Computed properties of Ge2Te2Se (Cmc21)

The starting structure is a calculated one from the Alexandria database (agm003393353).

How was it computed?
The geometry is from PBEsol (VASP, 500 eV cutoff) under symmetry constraints. Single-point runs followed with the hybrid HSE06 (VASP). Values from the machine-learned potential SevenNet-l3i5 and r2SCAN (VASP) follow a separate relaxation.

Computing times, on virtual CPUs of a shared Intel Xeon server
Method | k-points | One run
PBEsol (VASP) | 8×6×8 | 2.9 min on 6 CPUs
r2SCAN (VASP) | 8×6×8 | 2.1 min on 12 CPUs
HSE06 (VASP) | 8×6×8 | 2.2 h on 16 CPUs
SevenNet-l3i5 | n/a | under 1 s on 1 CPU
One run is the wall time to compute the 10-atom cell from scratch, at fixed geometry with those k-points, plus any analysis of its bands, orbitals and charges, which differs between methods. HSE06 (VASP) takes its exact exchange from every second k-point along each axis.

A machine-learned potential finds that this structure, once disturbed, distorts and gains at least 6 meV per atom. HSE06 tends to make a metal's bands too wide and its moments too large, so a GGA is often nearer to measurement. The density of states is a broadened average over interpolated bands, and can be 20% or more from the value at the Fermi level itself.

Where are the atoms?
The crystal is orthorhombic, Cmc21 (No. 36), with a = 3.892 Å, b = 23.133 Å, c = 5.626 Å. Its sites are Ge 4a (0, 0.1112, 0.985), 4a (0, 0.6871, 0.458); Se 4a (0, 0.1124, 0.453); Te 4a (0, 0.2937, 0.452), 4a (0, 0.4798, 0.483).

What is known of its stability?
At 0 K, SevenNet-l3i5 finds almost no stiffness against one strain.

What does the calculation predict?
Property | PBEsol | HSE06 | SevenNet-l3i5 | r2SCAN
Formation energy (eV/atom) | −0.093 | n/a | −0.117 | −0.037
Volume per atom (Å³) | 25.33 | n/a | 27.37 | 26.76
Density of states at E_F (states/eV per atom) | 0.44 | 0.35 | n/a | 0.51

It has no band gap in PBEsol. It has none in HSE06 either.